CrZnAl2 (I-4m2)

This crystal was derived from WZnAl2 (I-4m2) by replacing W by Cr.

The geometry is from r2SCAN (our DFT code, 500 eV cutoff) under symmetry constraints. Single-point runs followed with PBEsol+SOC (VASP). Values from the hybrid HISS (our DFT code) and PBEsol (our DFT code) follow a separate relaxation.

Computing times, on virtual CPUs of a shared AMD EPYC server
Method | k-points | One run
r2SCAN (our DFT code) | 11×11×11 | 40 s on 1 CPU
PBEsol (our DFT code) | 11×11×11 | 20 s on 1 CPU
PBEsol+SOC (VASP) | 11×11×11 | not given
LAK (VASP) | 11×11×11 | not given
HSE06 (our DFT code) | 9×9×9 | 58 s on 2 CPUs
HISS (our DFT code) | 9×9×9 | 62 s on 2 CPUs
RPA@r2SCAN (VASP) | n/a | not given
One run is the wall time to compute the 4-atom cell from scratch, at fixed geometry with those k-points, plus any analysis of its bands, orbitals and charges, which differs between methods. The RPA's time for a cell covers about twenty starts of its program, on the primitive cell and several k-meshes, which count as one run.

The properties listed below are for a state with no moment on Cr. HISS tends to make a metal's bands too wide and its moments too large, so a GGA is often nearer to measurement. HISS is a doubly range-separated hybrid on PBE, with exact exchange only at middle range. The density of states is a broadened average over interpolated bands, and can be 20% or more from the value at the Fermi level itself. A review of the runs doubts the highest phonon at Γ, density of states, formation energy, volume per atom, bulk modulus and shear modulus from r2SCAN (our DFT code), LAK (VASP), HSE06 (our DFT code) and HISS (our DFT code), as a missing or small moment may come from starting with too little spin, or none.

Property | r2SCAN | HISS | PBEsol | PBEsol+SOC
Formation energy (eV/atom) | −0.044 | n/a | −0.077 | n/a
Volume per atom (Å³) | 13.40 | 13.28 | 13.33 | n/a
Bulk modulus (GPa) | n/a | 141 | 138 | n/a
Density of states at E_F (states/eV per atom) | 0.20 | 0.02 | 0.27 | 0.27
Shear modulus (GPa) | n/a | 101 | 90 | n/a
Debye temperature from elasticity (K) | n/a | 603 | 572 | n/a
Highest phonon at Γ (cm⁻¹) | 360 | 367 | 353 | n/a

It has no band gap in r2SCAN, and the states at the Fermi level are mainly Cr d. It has none in HISS either. The hybrid HSE06 in our DFT code disagrees on the formation energy, giving 0.142 eV/atom. The machine-learned potential PET-OMat-S disagrees on the shear modulus, giving 63 GPa.

At 0 K, r2SCAN finds no imaginary vibration at the zone centre. The RPA's numerical error is about 5 meV per atom in a crystal with a clear gap and 15 in one without, or at times three times that, so it doesn't resolve smaller differences. Its formation energies count from magnetic elements whose own energies can be 0.1 to 0.2 eV per atom off. In RPA@r2SCAN (VASP), at the r2SCAN geometry, this crystal's formation energy from the elements is −0.092 eV/atom.

The crystal is tetragonal (I-4m2). Its primitive cell in JSON:
{"lattice_angstrom": [[0.0, -3.6152, 0.0], [-3.6152, 0.0, 0.0], [1.8076, 1.8076, -4.101]], "species": ["Al", "Al", "Zn", "Cr"], "fractional": [[0.5, 0.5, 0.0], [0.75, 0.25, 0.5], [0.25, 0.75, 0.5], [0.0, 0.0, 0.0]]}